Relaxed structures: PbZrO2Se

Biaxial strain was applied to PbZrO2Se in the (100) plane. Positive strain is tensile. Indices refer to the conventional cell of the ordered crystal (P4mm). The atoms and the rest of the lattice relaxed, so that the only stress is the imposed one.

PbZrO2Se (P4mm), relaxed in PBE (Quantum ESPRESSO):
{"group": "P4mm", "cell": {"a": 4.035, "c": 6.159}, "sites": [["O", "2c", 0, 0.5, 0.4755], ["Pb", "1a", 0, 0, 0.1938], ["Se", "1b", 0.5, 0.5, 0.9843], ["Zr", "1b", 0.5, 0.5, 0.5611]]}

PbZrO2Se (P4mm), -2% biaxial strain in the (100) plane, relaxed in PBE (Quantum ESPRESSO):
{"group": "Pmm2", "cell": {"a": 3.954, "b": 4.1, "c": 6.036}, "sites": [["O", "1b", 0, 0.5, 0.5328], ["O", "1c", 0.5, 0, 0.517], ["Pb", "1a", 0, 0, 0.809], ["Se", "1d", 0.5, 0.5, 0.011], ["Zr", "1d", 0.5, 0.5, 0.44]]}

PbZrO2Se (P4mm), -1% biaxial strain in the (100) plane, relaxed in PBE (Quantum ESPRESSO):
{"group": "Pmm2", "cell": {"a": 3.994, "b": 4.067, "c": 6.098}, "sites": [["O", "1b", 0, 0.5, 0.5285], ["O", "1c", 0.5, 0, 0.5208], ["Pb", "1a", 0, 0, 0.8076], ["Se", "1d", 0.5, 0.5, 0.0133], ["Zr", "1d", 0.5, 0.5, 0.4395]]}

PbZrO2Se (P4mm), +1% biaxial strain in the (100) plane, relaxed in PBE (Quantum ESPRESSO):
{"group": "Pmm2", "cell": {"a": 4.003, "b": 4.075, "c": 6.221}, "sites": [["O", "1b", 0, 0.5, 0.472], ["O", "1c", 0.5, 0, 0.4794], ["Pb", "1a", 0, 0, 0.1951], ["Se", "1d", 0.5, 0.5, 0.982], ["Zr", "1d", 0.5, 0.5, 0.5617]]}

PbZrO2Se (P4mm), +2% biaxial strain in the (100) plane, relaxed in PBE (Quantum ESPRESSO):
{"group": "Pmm2", "cell": {"a": 3.972, "b": 4.115, "c": 6.282}, "sites": [["O", "1b", 0, 0.5, 0.4688], ["O", "1c", 0.5, 0, 0.4829], ["Pb", "1a", 0, 0, 0.1965], ["Se", "1d", 0.5, 0.5, 0.9798], ["Zr", "1d", 0.5, 0.5, 0.5623]]}

PbZrO2Se (P4mm), +2% biaxial strain in the (100) plane, other dimensions held, relaxed in PBE (Quantum ESPRESSO):
{"group": "Pmm2", "cell": {"a": 4.035, "b": 4.115, "c": 6.282}, "sites": [["O", "1b", 0, 0.5, 0.4731], ["O", "1c", 0.5, 0, 0.4801], ["Pb", "1a", 0, 0, 0.1976], ["Se", "1d", 0.5, 0.5, 0.9791], ["Zr", "1d", 0.5, 0.5, 0.5604]]}
